Crystal record: MgAg3 (Cmmm)

The starting structure is that of Ag (Fm-3m), with 1/4 of the Ag replaced by Mg in one ordered arrangement.

Method
We optimised the atoms and lattice with plane-wave PBE in VASP, keeping the symmetry. For comparison we relaxed it with the machine-learned potential PET-OMAD-S.

Computing times, on virtual CPUs of a shared server
Method | k-points | Work | Runs | Total CPU time
PBE (VASP) | 7×7×11 | 5 cells of 4 atoms, relaxed, some with phonons | 80 | 2.1 h
LAK (VASP) | 7×7×11 | 5 cells of 4 atoms, fixed geometry | 14 | 69 min
This crystal was computed as one of a series. A total includes any relaxation, mostly from another method's geometry, and further runs for band edges, spin states, other properties or references, whose cells and meshes can differ.

The Fermi velocity is from interpolated bands, which at times puts it 10 to 20% too low. The density of states is a broadened average over interpolated bands, and can be 20% or more from the value at the Fermi level itself.

Structure
The crystal is orthorhombic (Cmmm). Its primitive cell in POSCAR format:
MgAg3
1.0
3.0294 -3.8006 0
3.0294 3.8006 0
0 0 3.1504
Mg Ag
1 3
Direct
0 0 0
0.5 0 0.5
0 0.5 0.5
0.5 0.5 0

Stability
At 0 K, PBE finds almost no stiffness against one strain.

Properties
Property | Method and value
Formation energy (eV/atom) | PBE gives −0.126, PET-OMAD-S gives −0.115
Volume per atom (Å³) | PBE gives 18.14, PET-OMAD-S gives 17.07
Bulk modulus (GPa) | PET-OMAD-S gives 89
Density of states at E_F (states/eV per atom) | PBE gives 0.28
Highest phonon at Γ (cm⁻¹) | PBE gives 211, PET-OMAD-S gives 236
Mean Fermi velocity (10⁵ m/s) | PBE gives 11.1

It has no band gap in PBE. The force field EAM has no result, as it relaxes the parent to another structure.